Relaxed structures: MoS2

In MoS2, every Mo atom was replaced by Nb or Sn. Each began in the structure of MoS2, and the atoms and the lattice relaxed within its symmetry.

MoS2 (P-6m2), unstable to distortion according to a learned potential, relaxed in r2SCAN+D3(BJ) (VASP):
{"group": "P-6m2", "cell": {"a": 3.168, "c": 6.727}, "sites": [["Mo", "1a", 0, 0, 0], ["S", "2h", "1/3", "2/3", 0.2311]]}

MoS2 (P-6m2), unstable to distortion according to a learned potential, relaxed in rev-vdW-DF2 (VASP):
{"group": "P-6m2", "cell": {"a": 3.165, "c": 6.745}, "sites": [["Mo", "1a", 0, 0, 0], ["S", "2h", "1/3", "2/3", 0.2326]]}

NbS2 (P-6m2), unstable to distortion according to a learned potential, relaxed in r2SCAN+D3(BJ) (VASP):
{"group": "P-6m2", "cell": {"a": 3.33, "c": 6.519}, "sites": [["Nb", "1a", 0, 0, 0], ["S", "2h", "1/3", "2/3", 0.2379]]}

NbS2 (P-6m2), unstable to distortion according to a learned potential, relaxed in rev-vdW-DF2 (VASP):
{"group": "P-6m2", "cell": {"a": 3.322, "c": 6.492}, "sites": [["Nb", "1a", 0, 0, 0], ["S", "2h", "1/3", "2/3", 0.2413]]}

SnS2 (P-6m2), unstable to distortion according to a learned potential, relaxed in r2SCAN+D3(BJ) (VASP):
{"group": "P-6m2", "cell": {"a": 3.566, "c": 6.956}, "sites": [["S", "2h", "1/3", "2/3", 0.2301], ["Sn", "1a", 0, 0, 0]]}

SnS2 (P-6m2), unstable to distortion according to a learned potential, relaxed in rev-vdW-DF2 (VASP):
{"group": "P-6m2", "cell": {"a": 3.592, "c": 6.933}, "sites": [["S", "2h", "1/3", "2/3", 0.2335], ["Sn", "1a", 0, 0, 0]]}

SnS2 (P-6m2), held on the lattice of MoS2, relaxed in r2SCAN+D3(BJ) (VASP):
{"group": "P-6m2", "cell": {"a": 3.168, "c": 6.727}, "sites": [["S", "2h", "1/3", "2/3", 0.2507], ["Sn", "1a", 0, 0, 0]]}

SnS2 (P-6m2), held on the lattice of MoS2, relaxed in rev-vdW-DF2 (VASP):
{"group": "P-6m2", "cell": {"a": 3.165, "c": 6.745}, "sites": [["S", "2h", "1/3", "2/3", 0.2635], ["Sn", "1a", 0, 0, 0]]}
